Monoclinic SnMoS4 from first principles

The starting structure is that of SnS2 (P-3m1), with 1/2 of the Sn replaced by Mo in one ordered arrangement.

rev-vdW-DF2: plane-wave DFT (VASP), gave the structure

Computing times, on virtual CPUs of a shared server
Method | k-points | One run
rev-vdW-DF2 (VASP) | 6×10×5 | 3 min on 1 CPU
r2SCAN+rVV10 (VASP) | 6×10×5 | 3.9 min on 2 CPUs
One run is the wall time to compute the 6-atom cell from scratch, at fixed geometry with those k-points, plus any analysis of its bands, orbitals and charges, which differs between methods.

A machine-learned potential finds that this structure, once disturbed, distorts and gains at least 41 meV per atom. The density of states is a broadened average over interpolated bands, and can be 20% or more from the value at the Fermi level itself. The formation energy's elemental references include the S8 molecule.

Property | rev-vdW-DF2
Formation energy (eV/atom) | −0.549
Volume per atom (Å³) | 20.64
Density of states at E_F (states/eV per atom) | 0.39

It has no band gap in rev-vdW-DF2, and the states at the Fermi level are mainly Mo d and S p.

At 0 K, local-orbital LDA in the program CP2K finds it unstable, with imaginary vibration at the zone centre (down to 52i cm⁻¹).

The crystal is monoclinic (P2/m). Its primitive cell in POSCAR format:
SnMoS4
1.0
5.4975 0 0.125
0 3.4518 0
0.1002 0 6.5272
S Mo Sn
4 1 1
Direct
0.2554 0.5 0.1498
0.7381 0 0.3
0.2619 0 0.7
0.7446 0.5 0.8502
0 0 0
0 0.5 0.5